Relaxed structures: AlAs

In AlAs, one Al atom in 16 was replaced by In or Sn. All runs used one cell of 32 atoms, in which the atoms and the lattice relaxed.

In substituting for Al in AlAs (F-43m), 1 in 16, relaxed in r2SCAN (VASP):
{"group": "I-43m", "cell": {"a": 11.403}, "sites": [["Al", "6b", 0, 0, 0.5], ["Al", "24g", 0.0002, 0.2519, 0.2519], ["As", "8c", 0.1321, 0.1321, 0.1321], ["As", "24g", 0.124, 0.124, 0.6254], ["In", "2a", 0, 0, 0]]}

In substituting for Al in AlAs (F-43m), 1 in 16, relaxed in PBEsol (VASP):
{"group": "I-43m", "cell": {"a": 11.41}, "sites": [["Al", "6b", 0, 0, 0.5], ["Al", "24g", 0.0001, 0.2519, 0.2519], ["As", "8c", 0.1319, 0.1319, 0.1319], ["As", "24g", 0.124, 0.124, 0.6254], ["In", "2a", 0, 0, 0]]}

Sn substituting for Al in AlAs (F-43m), 1 in 16, spin-polarized, relaxed in r2SCAN (VASP):
{"group": "I-43m", "cell": {"a": 11.421}, "sites": [["Al", "6b", 0, 0, 0.5], ["Al", "24g", 0.0006, 0.2529, 0.7471], ["As", "8c", 0.1351, 0.1351, 0.1351], ["As", "24g", 0.1237, 0.1237, 0.6253], ["Sn", "2a", 0, 0, 0]]}

Sn substituting for Al in AlAs (F-43m), 1 in 16, spin-polarized, relaxed in PBEsol (VASP):
{"group": "I-43m", "cell": {"a": 11.425}, "sites": [["Al", "6b", 0, 0, 0.5], ["Al", "24g", 0.001, 0.2528, 0.7472], ["As", "8c", 0.1344, 0.1344, 0.1344], ["As", "24g", 0.1239, 0.1239, 0.6252], ["Sn", "2a", 0, 0, 0]]}
